Relaxed structures: LuSnPBr

In LuSnPBr, every Lu atom was replaced by Y, In or Dy. Each began in the structure of LuSnPBr, and the atoms and the lattice relaxed within its symmetry.

YSnPBr (R3m), held on the lattice of LuSnPBr, relaxed in rVV10:
{"group": "R3m", "cell": {"a": 3.873, "c": 25.903}, "sites": [["Br", "3a", 0, 0, 0.7711], ["P", "3a", 0, 0, 0.2412], ["Sn", "3a", 0, 0, 0.9765], ["Y", "3a", 0, 0, 0.5111]]}
